Relaxed structures: InAl2GaO6

The amount of Si in InAl2GaO6 was varied, by putting it in place of one Al atom (site 1 of 2) in cells of 40 and 20 atoms. In each cell the atoms and the lattice relaxed.

Si substituting for Al (site 1 of 2) in InAl2GaO6 (R3), 12.5% Si, relaxed in PBE:
{"group": "R3", "cell": {"a": 10.17, "c": 13.421}, "sites": [["Al", "3a", 0, 0, 0.6518], ["Al", "9b", 0.1655, 0.3361, 0.9831], ["Al", "9b", 0.1667, 0.3346, 0.48], ["Ga", "3a", 0, 0, 0.3618], ["Ga", "9b", 0.1658, 0.334, 0.6908], ["In", "3a", 0, 0, 0.8712], ["In", "9b", 0.1668, 0.8296, 0.2053], ["O", "9b", 0.0147, 0.8552, 0.0817], ["O", "9b", 0.0206, 0.3492, 0.0745], ["O", "9b", 0.0385, 0.6743, 0.5835], ["O", "9b", 0.0389, 0.176, 0.5798], ["O", "9b", 0.1374, 0.463, 0.58], ["O", "9b", 0.151, 0.0234, 0.2438], ["O", "9b", 0.1524, 0.6736, 0.0759], ["O", "9b", 0.1621, 0.1493, 0.7434], ["Si", "3a", 0, 0, 0.1496]]}

Si substituting for Al (site 1 of 2) in InAl2GaO6 (R3), 25% Si, relaxed in PBE:
20
Lattice="2.5485 -4.4141 0 -2.5485 -4.4141 0 0 -2.9428 -8.8708" pbc="T T T"
Al 0 -8.828 -8.67
O 0.482 -7.28 -7.749
O -1.449 -5.606 -7.749
O 0.967 -4.771 -7.749
In 0 -2.943 -7.207
Al 0 -5.886 -6.388
O -0.97 -7.22 -5.414
O 1.641 -6.058 -5.414
O -0.671 -4.378 -5.414
Ga 0 -8.828 -4.798
Al 0 -2.943 -4.209
O 0.955 -7.763 -3.213
O -2.104 -5.774 -3.213
O 1.149 -4.119 -3.213
In 0 -5.886 -2.838
Si 0 -8.828 -1.978
O -0.622 -7.398 -1.056
O 1.621 -5.667 -1.056
O -0.999 -4.591 -1.056
Ga 0 -2.943 -0.325
